Relaxed structures: KNbO3

A uniaxial stress strained KNbO3 along [001]. Positive strain is tensile. The atoms and the rest of the lattice relaxed, so that the only stress is the imposed one.

KNbO3 (Pm-3m), relaxed in AM05 (VASP):
{"group": "Pm-3m", "cell": {"a": 4.023}, "sites": [["K", "1a", 0, 0, 0], ["Nb", "1b", 0.5, 0.5, 0.5], ["O", "3c", 0, 0.5, 0.5]]}

KNbO3 (Pm-3m), relaxed in vdW-DF-C09 (SIESTA):
{"group": "Pm-3m", "cell": {"a": 3.993}, "sites": [["K", "1a", 0, 0, 0], ["Nb", "1b", 0.5, 0.5, 0.5], ["O", "3c", 0, 0.5, 0.5]]}

KNbO3 (Pm-3m), +1% uniaxial strain along [001], relaxed in vdW-DF-C09 (SIESTA):
{"group": "P4/mmm", "cell": {"a": 3.987, "c": 4.033}, "sites": [["K", "1a", 0, 0, 0], ["Nb", "1d", 0.5, 0.5, 0.5], ["O", "1c", 0.5, 0.5, 0], ["O", "2e", 0, 0.5, 0.5]]}

KNbO3 (Pm-3m), +2% uniaxial strain along [001], relaxed in HSE06 (VASP):
{"group": "P4/mmm", "cell": {"a": 3.967, "c": 4.06}, "sites": [["K", "1a", 0, 0, 0], ["Nb", "1d", 0.5, 0.5, 0.5], ["O", "1c", 0.5, 0.5, 0], ["O", "2e", 0, 0.5, 0.5]]}

KNbO3 (Pm-3m), +2% uniaxial strain along [001], relaxed in PBEsol (GPAW):
{"group": "P4/mmm", "cell": {"a": 3.968, "c": 4.059}, "sites": [["K", "1a", 0, 0, 0], ["Nb", "1d", 0.5, 0.5, 0.5], ["O", "1c", 0.5, 0.5, 0], ["O", "2e", 0, 0.5, 0.5]]}

KNbO3 (Pm-3m), +2% uniaxial strain along [001], relaxed in r2SCAN (VASP):
{"group": "P4/mmm", "cell": {"a": 3.984, "c": 4.077}, "sites": [["K", "1a", 0, 0, 0], ["Nb", "1d", 0.5, 0.5, 0.5], ["O", "1c", 0.5, 0.5, 0], ["O", "2e", 0, 0.5, 0.5]]}

KNbO3 (Pm-3m), +2% uniaxial strain along [001], relaxed in vdW-DF-C09 (SIESTA):
{"group": "P4/mmm", "cell": {"a": 3.981, "c": 4.073}, "sites": [["K", "1a", 0, 0, 0], ["Nb", "1d", 0.5, 0.5, 0.5], ["O", "1c", 0.5, 0.5, 0], ["O", "2e", 0, 0.5, 0.5]]}

KNbO3 (Pm-3m), +3% uniaxial strain along [001], relaxed in HSE06 (VASP):
{"group": "P4/mmm", "cell": {"a": 3.961, "c": 4.099}, "sites": [["K", "1a", 0, 0, 0], ["Nb", "1d", 0.5, 0.5, 0.5], ["O", "1c", 0.5, 0.5, 0], ["O", "2e", 0, 0.5, 0.5]]}

KNbO3 (Pm-3m), +3% uniaxial strain along [001], relaxed in PBEsol (GPAW):
{"group": "P4/mmm", "cell": {"a": 3.962, "c": 4.099}, "sites": [["K", "1a", 0, 0, 0], ["Nb", "1d", 0.5, 0.5, 0.5], ["O", "1c", 0.5, 0.5, 0], ["O", "2e", 0, 0.5, 0.5]]}

KNbO3 (Pm-3m), +3% uniaxial strain along [001], relaxed in r2SCAN (VASP):
{"group": "P4/mmm", "cell": {"a": 3.978, "c": 4.117}, "sites": [["K", "1a", 0, 0, 0], ["Nb", "1d", 0.5, 0.5, 0.5], ["O", "1c", 0.5, 0.5, 0], ["O", "2e", 0, 0.5, 0.5]]}

KNbO3 (Pm-3m), +3% uniaxial strain along [001], relaxed in AM05 (VASP):
{"group": "P4/mmm", "cell": {"a": 4.006, "c": 4.144}, "sites": [["K", "1a", 0, 0, 0], ["Nb", "1d", 0.5, 0.5, 0.5], ["O", "1c", 0.5, 0.5, 0], ["O", "2e", 0, 0.5, 0.5]]}

KNbO3 (Pm-3m), +3% uniaxial strain along [001], relaxed in vdW-DF-C09 (SIESTA):
{"group": "P4/mmm", "cell": {"a": 3.976, "c": 4.113}, "sites": [["K", "1a", 0, 0, 0], ["Nb", "1d", 0.5, 0.5, 0.5], ["O", "1c", 0.5, 0.5, 0], ["O", "2e", 0, 0.5, 0.5]]}

KNbO3 (Pm-3m), +3% uniaxial strain along [001], other dimensions held, relaxed in HSE06 (VASP):
{"group": "P4/mmm", "cell": {"a": 3.98, "c": 4.099}, "sites": [["K", "1a", 0, 0, 0], ["Nb", "1d", 0.5, 0.5, 0.5], ["O", "1c", 0.5, 0.5, 0], ["O", "2e", 0, 0.5, 0.5]]}

KNbO3 (Pm-3m), +3% uniaxial strain along [001], other dimensions held, relaxed in PBEsol (GPAW):
{"group": "P4/mmm", "cell": {"a": 3.98, "c": 4.099}, "sites": [["K", "1a", 0, 0, 0], ["Nb", "1d", 0.5, 0.5, 0.5], ["O", "1c", 0.5, 0.5, 0], ["O", "2e", 0, 0.5, 0.5]]}

KNbO3 (Pm-3m), +3% uniaxial strain along [001], other dimensions held, relaxed in r2SCAN (VASP):
{"group": "P4/mmm", "cell": {"a": 3.997, "c": 4.117}, "sites": [["K", "1a", 0, 0, 0], ["Nb", "1d", 0.5, 0.5, 0.5], ["O", "1c", 0.5, 0.5, 0], ["O", "2e", 0, 0.5, 0.5]]}

KNbO3 (Pm-3m), +3% uniaxial strain along [001], other dimensions held, relaxed in vdW-DF-C09 (SIESTA):
{"group": "P4/mmm", "cell": {"a": 3.993, "c": 4.113}, "sites": [["K", "1a", 0, 0, 0], ["Nb", "1d", 0.5, 0.5, 0.5], ["O", "1c", 0.5, 0.5, 0], ["O", "2e", 0, 0.5, 0.5]]}
